Trigonal Bi3Se2 from first principles

Bi3Se2 was built from Sc3Se2 (R-3m) by replacing Sc by Bi.

The DFT code relaxed the cell in r2SCAN, with the DFT code's soft PAW datasets, plane waves to 500 eV, Gaussian smearing of 0.1 eV. That geometry also served for r2SCAN+SOC. A copy was also relaxed with the hybrid HSE06 and PBEsol.

Computing times, on virtual CPUs of a shared Intel Xeon server
Method | k-points | One run
r2SCAN | 11×11×11 | 2.3 min on 2 CPUs
PBEsol | 11×11×11 | 2.5 min on 1 CPU
r2SCAN+SOC | 11×11×11 | 5.1 min on 2 CPUs
HSE06 | 9×9×9 | 1.9 min on 12 CPUs
HSE12 | 9×9×9 | 2.1 min on 12 CPUs
One run is the wall time to compute the 5-atom cell from scratch, at fixed geometry with those k-points, plus any analysis of its bands, orbitals and charges, which differs between methods.

HSE06 tends to make a metal's bands too wide and its moments too large, so a GGA is often nearer to measurement. The density of states is a broadened average over interpolated bands, and can be 20% or more from the value at the Fermi level itself.

data_Bi3Se2
_symmetry_space_group_name_H-M 'R-3m'
_symmetry_Int_Tables_number 166
_cell_length_a 4.183
_cell_length_b 4.183
_cell_length_c 30.426
_cell_angle_alpha 90
_cell_angle_beta 90
_cell_angle_gamma 120
loop_
_atom_site_label
_atom_site_fract_x
_atom_site_fract_y
_atom_site_fract_z
Bi1 0 0 0
Bi2 0 0 0.1978
Se1 0 0 0.3893

Property | Method and value
Formation energy (eV/atom) | r2SCAN gives −0.196, HSE06 gives −0.158, PBEsol gives −0.192
Volume per atom (Å³) | r2SCAN gives 30.74, HSE06 gives 30.08, PBEsol gives 29.12
Bulk modulus (GPa) | PBEsol gives 50
Density of states at E_F (states/eV per atom) | r2SCAN gives 0.56, HSE06 gives 0.46, PBEsol gives 0.54, r2SCAN+SOC gives 0.46
Shear modulus (GPa) | PBEsol gives 10
Debye temperature from elasticity (K) | PBEsol gives 115
Highest phonon at Γ (cm⁻¹) | r2SCAN gives 145, HSE06 gives 149, PBEsol gives 141

It has no band gap in r2SCAN, and the states at the Fermi level are mainly Bi p and Se p. It has none in HSE06 or HSE12 either.

A sample of this composition has been made, with a cell that fits P-3m1 (Zeynalova, 2023).

At 0 K, r2SCAN finds no imaginary vibration at the zone centre.